Relaxed structures: GaAlP2

Biaxial strain was applied to GaAlP2 in the (0001) plane. Positive strain is tensile. Indices refer to the conventional cell of the ordered crystal (R3m). On the cubic axes of the simpler crystal in which Al and Ga aren't told apart, (0001) is of the type {111}. The atoms and the rest of the lattice relaxed, so that the only stress is the imposed one.

GaAlP2 (R3m), relaxed in PBEsol (VASP):
{"group": "R3m", "cell": {"a": 3.857, "c": 37.779}, "sites": [["Al", "3a", 0, 0, 0.0002], ["Al", "3a", 0, 0, 0.2498], ["Ga", "3a", 0, 0, 0.4998], ["Ga", "3a", 0, 0, 0.7502], ["P", "3a", 0, 0, 0.0628], ["P", "3a", 0, 0, 0.3125], ["P", "3a", 0, 0, 0.5623], ["P", "3a", 0, 0, 0.8125]]}

GaAlP2 (R3m), relaxed in LDA (CP2K):
{"group": "R3m", "cell": {"a": 3.831, "c": 37.51}, "sites": [["Al", "3a", 0, 0, 0.0001], ["Al", "3a", 0, 0, 0.2498], ["Ga", "3a", 0, 0, 0.4998], ["Ga", "3a", 0, 0, 0.7502], ["P", "3a", 0, 0, 0.0627], ["P", "3a", 0, 0, 0.3125], ["P", "3a", 0, 0, 0.5624], ["P", "3a", 0, 0, 0.8125]]}

GaAlP2 (R3m), -1.2% biaxial strain in the (0001) plane, relaxed in PBEsol (VASP):
{"group": "R3m", "cell": {"a": 3.811, "c": 38.016}, "sites": [["Al", "3a", 0, 0, 0.0004], ["Al", "3a", 0, 0, 0.25], ["Ga", "3a", 0, 0, 0.5], ["Ga", "3a", 0, 0, 0.7505], ["P", "3a", 0, 0, 0.0626], ["P", "3a", 0, 0, 0.3123], ["P", "3a", 0, 0, 0.5619], ["P", "3a", 0, 0, 0.8123]]}

GaAlP2 (R3m), -1.2% biaxial strain in the (0001) plane, relaxed in LDA (CP2K):
{"group": "R3m", "cell": {"a": 3.785, "c": 37.738}, "sites": [["Al", "3a", 0, 0, 0.0004], ["Al", "3a", 0, 0, 0.25], ["Ga", "3a", 0, 0, 0.5], ["Ga", "3a", 0, 0, 0.7504], ["P", "3a", 0, 0, 0.0625], ["P", "3a", 0, 0, 0.3123], ["P", "3a", 0, 0, 0.5621], ["P", "3a", 0, 0, 0.8123]]}

GaAlP2 (R3m), -2.4% biaxial strain in the (0001) plane, relaxed in PBEsol (VASP):
{"group": "R3m", "cell": {"a": 3.765, "c": 38.262}, "sites": [["Al", "3a", 0, 0, 0.0007], ["Al", "3a", 0, 0, 0.2502], ["Ga", "3a", 0, 0, 0.5002], ["Ga", "3a", 0, 0, 0.7507], ["P", "3a", 0, 0, 0.0625], ["P", "3a", 0, 0, 0.312], ["P", "3a", 0, 0, 0.5616], ["P", "3a", 0, 0, 0.8121]]}

GaAlP2 (R3m), -2.4% biaxial strain in the (0001) plane, relaxed in LDA (CP2K):
{"group": "R3m", "cell": {"a": 3.739, "c": 37.975}, "sites": [["Al", "3a", 0, 0, 0.0006], ["Al", "3a", 0, 0, 0.2502], ["Ga", "3a", 0, 0, 0.5002], ["Ga", "3a", 0, 0, 0.7507], ["P", "3a", 0, 0, 0.0623], ["P", "3a", 0, 0, 0.312], ["P", "3a", 0, 0, 0.5618], ["P", "3a", 0, 0, 0.8121]]}

GaAlP2 (R3m), -3.6% biaxial strain in the (0001) plane, relaxed in PBEsol (VASP):
{"group": "R3m", "cell": {"a": 3.718, "c": 38.516}, "sites": [["Al", "3a", 0, 0, 0.001], ["Al", "3a", 0, 0, 0.2504], ["Ga", "3a", 0, 0, 0.5004], ["Ga", "3a", 0, 0, 0.751], ["P", "3a", 0, 0, 0.0623], ["P", "3a", 0, 0, 0.3117], ["P", "3a", 0, 0, 0.5613], ["P", "3a", 0, 0, 0.8118]]}

GaAlP2 (R3m), -3.6% biaxial strain in the (0001) plane, relaxed in LDA (CP2K):
{"group": "R3m", "cell": {"a": 3.693, "c": 38.22}, "sites": [["Al", "3a", 0, 0, 0.7496], ["Al", "3a", 0, 0, 0.9991], ["Ga", "3a", 0, 0, 0.249], ["Ga", "3a", 0, 0, 0.4995], ["P", "3a", 0, 0, 0.1882], ["P", "3a", 0, 0, 0.4385], ["P", "3a", 0, 0, 0.6882], ["P", "3a", 0, 0, 0.9379]]}

GaAlP2 (R3m), -3.6% biaxial strain in the (0001) plane, other dimensions held, relaxed in PBEsol (VASP):
{"group": "R3m", "cell": {"a": 3.718, "c": 37.778}, "sites": [["Al", "3a", 0, 0, 0.0008], ["Al", "3a", 0, 0, 0.2502], ["Ga", "3a", 0, 0, 0.5002], ["Ga", "3a", 0, 0, 0.7508], ["P", "3a", 0, 0, 0.0625], ["P", "3a", 0, 0, 0.312], ["P", "3a", 0, 0, 0.5615], ["P", "3a", 0, 0, 0.812]]}

GaAlP2 (R3m), -3.6% biaxial strain in the (0001) plane, other dimensions held, relaxed in LDA (CP2K):
{"group": "R3m", "cell": {"a": 3.693, "c": 37.51}, "sites": [["Al", "3a", 0, 0, 0.7497], ["Al", "3a", 0, 0, 0.9993], ["Ga", "3a", 0, 0, 0.2493], ["Ga", "3a", 0, 0, 0.4997], ["P", "3a", 0, 0, 0.188], ["P", "3a", 0, 0, 0.4382], ["P", "3a", 0, 0, 0.688], ["P", "3a", 0, 0, 0.9377]]}
